Relaxed structures: Nb3Ga

One point defect at a time was put into Nb3Ga: Ga vacancy; Nb vacancy; H interstitial. The perfect cell has 32 atoms. Its lattice was held, and the atoms relaxed.

A neutral Ga vacancy in Nb3Ga (Pm-3n), 32-atom cell, relaxed in r2SCAN:
{"group": "Im-3", "cell": {"a": 10.327}, "sites": [["Ga", "6b", 0, 0, 0.5], ["Ga", "8c", 0.25, 0.25, 0.25], ["Nb", "24g", 0, 0.1237, 0.2516], ["Nb", "24g", 0, 0.3739, 0.2508]]}

A neutral Ga vacancy in Nb3Ga (Pm-3n), 32-atom cell, relaxed in PBEsol:
{"group": "Im-3", "cell": {"a": 10.243}, "sites": [["Ga", "6b", 0, 0, 0.5], ["Ga", "8c", 0.25, 0.25, 0.25], ["Nb", "24g", 0, 0.1238, 0.2506], ["Nb", "24g", 0, 0.3741, 0.251]]}

A neutral Nb vacancy in Nb3Ga (Pm-3n), 32-atom cell, relaxed in r2SCAN:
{"group": "I-4m2", "cell": {"a": 10.327, "c": 10.327}, "sites": [["Ga", "8i", 0, 0.246, 0.8748], ["Ga", "8i", 0, 0.2533, 0.377], ["Nb", "2a", 0, 0, 0], ["Nb", "2b", 0, 0, 0.5], ["Nb", "2c", 0, 0.5, 0.25], ["Nb", "4e", 0, 0, 0.2484], ["Nb", "4f", 0, 0.5, 0.5221], ["Nb", "16j", 0.1227, 0.2532, 0.1224], ["Nb", "16j", 0.1271, 0.2454, 0.6253]]}

A neutral Nb vacancy in Nb3Ga (Pm-3n), 32-atom cell, relaxed in PBEsol:
{"group": "I-4m2", "cell": {"a": 10.243, "c": 10.243}, "sites": [["Ga", "8i", 0, 0.247, 0.875], ["Ga", "8i", 0, 0.2525, 0.376], ["Nb", "2a", 0, 0, 0], ["Nb", "2b", 0, 0, 0.5], ["Nb", "2c", 0, 0.5, 0.25], ["Nb", "4e", 0, 0, 0.2467], ["Nb", "4f", 0, 0.5, 0.5192], ["Nb", "16j", 0.1236, 0.2529, 0.1227], ["Nb", "16j", 0.1258, 0.2457, 0.625]]}

A neutral H interstitial in Nb3Ga (Pm-3n), 32-atom cell, relaxed in r2SCAN:
{"group": "I-4m2", "cell": {"a": 10.327, "c": 10.327}, "sites": [["Ga", "8i", 0, 0.2483, 0.8741], ["Ga", "8i", 0, 0.2497, 0.375], ["H", "2c", 0, 0.5, 0.25], ["Nb", "8g", 0.2479, 0.2479, 0], ["Nb", "8h", 0.2498, 0.2502, 0.75], ["Nb", "8i", 0, 0.1243, 0.127], ["Nb", "8i", 0, 0.1245, 0.6237], ["Nb", "8i", 0, 0.3704, 0.118], ["Nb", "8i", 0, 0.3779, 0.6252]]}

A neutral H interstitial in Nb3Ga (Pm-3n), 32-atom cell, relaxed in PBEsol:
{"group": "I-4m2", "cell": {"a": 10.243, "c": 10.243}, "sites": [["Ga", "8i", 0, 0.2483, 0.8738], ["Ga", "8i", 0, 0.25, 0.3751], ["H", "2c", 0, 0.5, 0.25], ["Nb", "8g", 0.248, 0.248, 0], ["Nb", "8h", 0.2499, 0.2501, 0.75], ["Nb", "8i", 0, 0.1244, 0.6238], ["Nb", "8i", 0, 0.1246, 0.1272], ["Nb", "8i", 0, 0.3702, 0.1176], ["Nb", "8i", 0, 0.3774, 0.6252]]}
